Relaxed structures: TaSiC2

In TaSiC2, one Si atom in 9 was replaced by V, Ga or Bi. All runs used one cell of 36 atoms, in which the atoms and the lattice relaxed.

V substituting for Si in TaSiC2 (P3m1), 1 in 9, relaxed in PBEsol (VASP):
{"group": "R3m", "cell": {"a": 9.656, "c": 16.339}, "sites": [["C", "3a", 0, 0, 0.1117], ["C", "3a", 0, 0, 0.4417], ["C", "3a", 0, 0, 0.7712], ["C", "9b", 0.2154, 0.4308, 0.584], ["C", "9b", 0.2214, 0.4429, 0.9243], ["C", "9b", 0.222, 0.4441, 0.2578], ["C", "18c", 0.0056, 0.3387, 0.7714], ["Si", "3a", 0, 0, 0.2263], ["Si", "3a", 0, 0, 0.5585], ["Si", "18c", 0.0012, 0.3376, 0.889], ["Ta", "9b", 0.2121, 0.106, 0.0485], ["Ta", "9b", 0.2211, 0.4422, 0.3904], ["Ta", "9b", 0.2221, 0.111, 0.388], ["V", "3a", 0, 0, 0.8996]]}

Ga substituting for Si in TaSiC2 (P3m1), 1 in 9, relaxed in PBEsol (VASP):
{"group": "R3m", "cell": {"a": 9.663, "c": 16.441}, "sites": [["C", "3a", 0, 0, 0.1031], ["C", "3a", 0, 0, 0.4405], ["C", "3a", 0, 0, 0.7658], ["C", "9b", 0.2147, 0.4294, 0.5916], ["C", "9b", 0.2218, 0.1109, 0.2547], ["C", "9b", 0.2219, 0.4439, 0.2565], ["C", "18c", 0.0022, 0.3341, 0.1063], ["Ga", "3a", 0, 0, 0.8936], ["Si", "3a", 0, 0, 0.2215], ["Si", "3a", 0, 0, 0.5574], ["Si", "18c", 0.0025, 0.3344, 0.2237], ["Ta", "9b", 0.2203, 0.1102, 0.3863], ["Ta", "9b", 0.2206, 0.4412, 0.7198], ["Ta", "9b", 0.221, 0.4421, 0.3871]]}

Bi substituting for Si in TaSiC2 (P3m1), 1 in 9, relaxed in PBEsol (VASP):
{"group": "R3m", "cell": {"a": 9.676, "c": 16.775}, "sites": [["Bi", "3a", 0, 0, 0.8847], ["C", "3a", 0, 0, 0.1101], ["C", "3a", 0, 0, 0.4378], ["C", "3a", 0, 0, 0.7395], ["C", "9b", 0.2045, 0.4089, 0.6011], ["C", "9b", 0.2216, 0.4433, 0.2512], ["C", "9b", 0.2217, 0.4434, 0.9247], ["C", "18c", 0.0045, 0.3353, 0.4419], ["Si", "3a", 0, 0, 0.2251], ["Si", "3a", 0, 0, 0.5528], ["Si", "18c", 0.0004, 0.3373, 0.89], ["Ta", "9b", 0.2169, 0.4338, 0.3785], ["Ta", "9b", 0.2205, 0.441, 0.7257], ["Ta", "9b", 0.2213, 0.4426, 0.0552]]}
